Relaxed structures: CoCu

In CoCu, every Co atom was replaced by Ni or Ru. Each began in the structure of CoCu, and the atoms and the lattice relaxed within its symmetry.

RuCu (P-6m2), held on the lattice of CoCu, relaxed in PBEsol (GPAW):
{"group": "P-6m2", "cell": {"a": 2.461, "c": 4.184}, "sites": [["Cu", "1d", "1/3", "2/3", 0.5], ["Ru", "1a", 0, 0, 0]]}
